Relaxed structures: RbVOBr4

In RbVOBr4, every Br atom was replaced by Cl or I. Each began in the structure of RbVOBr4, and the atoms and the lattice relaxed within its symmetry.

RbVOBr4 (C2), relaxed in r2SCAN+D3(BJ) (VASP) (doubtful: two programs disagree under rev-vdW-DF2):
{"group": "C2", "cell": {"a": 12.378, "b": 4.421, "c": 7.509, "beta": 108.85}, "sites": [["Br", "4c", 0.1404, 0.5133, 0.3482], ["Br", "4c", 0.1495, 0.5086, 0.8011], ["O", "2b", 0, 0.0448, 0.5], ["Rb", "2a", 0, 0.0071, 0], ["V", "2b", 0, 0.4034, 0.5]]}

RbVOBr4 (C2), relaxed in rev-vdW-DF2 (VASP) (doubtful: two programs disagree under rev-vdW-DF2):
{"group": "C2", "cell": {"a": 12.454, "b": 4.289, "c": 7.577, "beta": 108.72}, "sites": [["Br", "4c", 0.1415, 0.5136, 0.3494], ["Br", "4c", 0.1496, 0.5106, 0.8005], ["O", "2b", 0, 0.0346, 0.5], ["Rb", "2a", 0, 0.0085, 0], ["V", "2b", 0, 0.4075, 0.5]]}

RbVOCl4 (C2), relaxed in r2SCAN+D3(BJ) (VASP) (doubtful: two programs disagree under rev-vdW-DF2):
{"group": "C2", "cell": {"a": 11.175, "b": 4.64, "c": 6.924, "beta": 109.75}, "sites": [["Cl", "4c", 0.1428, 0.5102, 0.3476], ["Cl", "4c", 0.1539, 0.5067, 0.8058], ["O", "2b", 0, 0.0615, 0.5], ["Rb", "2a", 0, 0.0009, 0], ["V", "2b", 0, 0.4029, 0.5]]}

RbVOCl4 (C2), relaxed in rev-vdW-DF2 (VASP) (doubtful: two programs disagree under rev-vdW-DF2):
{"group": "C2", "cell": {"a": 11.17, "b": 4.657, "c": 6.914, "beta": 109.69}, "sites": [["Cl", "4c", 0.1441, 0.5096, 0.3476], ["Cl", "4c", 0.1541, 0.5077, 0.8074], ["O", "2b", 0, 0.0608, 0.5], ["Rb", "2a", 0, 0.0007, 0], ["V", "2b", 0, 0.4031, 0.5]]}

RbVOI4 (C2/m), spin-polarized, relaxed in rev-vdW-DF2 (VASP) (doubtful):
{"group": "C2/m", "cell": {"a": 14.665, "b": 3.643, "c": 8.683, "beta": 107.5}, "sites": [["I", "4i", 0.1383, 0.5, 0.3482], ["I", "4i", 0.1452, 0.5, 0.7919], ["O", "2c", 0, 0, 0.5], ["Rb", "2a", 0, 0, 0], ["V", "2d", 0, 0.5, 0.5]]}

RbVOCl4 (C2), held on the lattice of RbVOBr4, relaxed in r2SCAN+D3(BJ) (VASP):
{"group": "C2", "cell": {"a": 12.375, "b": 4.424, "c": 7.506, "beta": 108.85}, "sites": [["Cl", "4c", 0.1308, 0.5124, 0.3564], ["Cl", "4c", 0.1381, 0.5072, 0.7822], ["O", "2b", 0, 0.0495, 0.5], ["Rb", "2a", 0, 0.0033, 0], ["V", "2b", 0, 0.4071, 0.5]]}

RbVOCl4 (C2), held on the lattice of RbVOBr4, relaxed in rev-vdW-DF2 (VASP):
{"group": "C2", "cell": {"a": 12.455, "b": 4.288, "c": 7.578, "beta": 108.72}, "sites": [["Cl", "4c", 0.1315, 0.513, 0.3571], ["Cl", "4c", 0.1378, 0.5092, 0.7813], ["O", "2b", 0, 0.039, 0.5], ["Rb", "2a", 0, 0.005, 0], ["V", "2b", 0, 0.4108, 0.5]]}
